Computed properties of TiNbMoRh (F-43m)

TiNbMoRh was built from TiNbMoRu (F-43m; itself made from TiNbRu2 by substitution) by replacing Ru by Rh.

We optimised the atoms and lattice with plane-wave PBEsol, keeping the symmetry. For comparison we relaxed it with the machine-learned potential SevenNet-0 and r2SCAN.

Computing times, on virtual CPUs of a shared Intel Xeon (Granite Rapids) server
Method | k-points | One run
PBEsol | 10×10×10 | 21 s on 1 CPU
r2SCAN | 10×10×10 | 20 s on 1 CPU
SevenNet-0 | n/a | under 1 s on 1 CPU
One run is the wall time to compute the 4-atom cell from scratch, at fixed geometry with those k-points, plus any analysis of its bands, orbitals and charges, which differs between methods.

The plasma energy is the unscreened one, from the bands' slopes on the Fermi surface, which was sampled on a fine grid of its own, and not on the k-mesh. It is not the plasmon's energy, which is shifted by transitions between bands. Among metals that have been measured, Drude fits to optical data mostly come within 10% of such values for simple and noble metals. They are up to about 40% lower for transition metals and their compounds, and lower still for strongly correlated ones. The resistivity is only the part that phonons cause in a perfect, ordered crystal, by the Boltzmann equation with harmonic phonons and no thermal expansion. In tests, half of 39 compounds measured 1.2 to 2 times PBEsol's, in part from their defects. A third measured more, carbides often several times as much, and a few somewhat less.

The crystal is cubic (F-43m). Its primitive cell in POSCAR format:
TiNbMoRh
1.0
0 3.1293 3.1293
3.1293 0 3.1293
3.1293 3.1293 0
Ti Nb Mo Rh
1 1 1 1
Direct
0 0 0
0.5 0.5 0.5
0.75 0.75 0.75
0.25 0.25 0.25

Property | PBEsol | SevenNet-0 | r2SCAN
Formation energy (eV/atom) | −0.413 | −0.439 | −0.445
Volume per atom (Å³) | 15.32 | 15.92 | 15.66
Resistivity from phonons at 300 K (mean over directions), in μΩ cm | 17.4 | n/a | 16.3
Drude plasma energy (mean over directions), in eV | 4.12 | n/a | 4.02

It has no band gap in PBEsol, and the states at the Fermi level are mainly Nb d, Ti d and Rh d.

At 0 K, PBEsol finds no imaginary vibration in a supercell of 108 atoms.